Magnetic moments of Fe2GaB2 (P63/mmc)

The starting structure is that of Os2B3 (P63/mmc), with Os replaced by Fe, and the B on one of its sites replaced by Ga.

VASP relaxed the atoms and the lattice in PBE, with PBE PAW potentials (B, Fe_pv, Ga_d), a 520 eV cutoff, Gaussian smearing of 0.1 eV and 11×11×2 k-points along the computed cell's own vectors. The spins are collinear and spin–orbit coupling is left out, so no moment has an orbital part. An atom's moment is the part within a sphere round it, so the atoms' moments needn't add up to the cell's. In a test, such moments on V to Ni lay typically 0.2 to 0.4 μB from measured ordered moments. In a test, a search of spin orders like the one below ended with antiparallel spins for three in four known antiferromagnets, and with parallel ones for seven in eight ferromagnets.

Computing times, on virtual CPUs of a shared Intel Xeon server
Method | k-points | Work | Runs | Total CPU time
PBE (VASP) | 11×11×2 | 1 cell of 10 atoms, relaxed | 7 | 3.2 h
A total includes any relaxation, mostly from another method's geometry, and further runs for band edges, spin states, other properties or references, whose cells and meshes can differ.

The PBE formation energy is against the pure elements, each relaxed by the same method, and has no fitted corrections. In a test on known compounds, such values lay typically 0.05 eV per atom from measured enthalpies, and over 0.18 in one case of ten. It doesn't show whether the crystal is stable against other compounds.

The crystal is hexagonal, P63/mmc (No. 194), with a = 2.780 Å, c = 14.678 Å. These and the sites are of the conventional cell, and the computed one has 10 atoms.

Element | Site | Position | Spin moment in PBE (μB)
B | 4f | 2/3, 1/3, 0.0265 | −0.04
Fe | 4f | 1/3, 2/3, 0.1136 | 1.23
Ga | 2d | 2/3, 1/3, 1/4 | −0.04

Property | Method and value
Net spin moment of the 10-atom cell | PBE gives 4.64 μB
Formation energy | PBE gives −0.214 eV/atom
Volume | PBE gives 9.83 Å³ per atom

In PBE the state given has parallel spins, and no gap or one of under 0.1 eV. Its spins started with sizes of 3 μB on Fe. The crystal was first relaxed from a start with parallel spins, and two other patterns of signs were then tried at that geometry. The first state is the one given. The nearest other had antiparallel spins that cancel, and lay 26 meV per atom of Fe above it. An order that wasn't tried may lie lower. The relaxation kept the symmetry of the atoms and their starting spins. Any distortions of under 0.02 Å were then averaged out.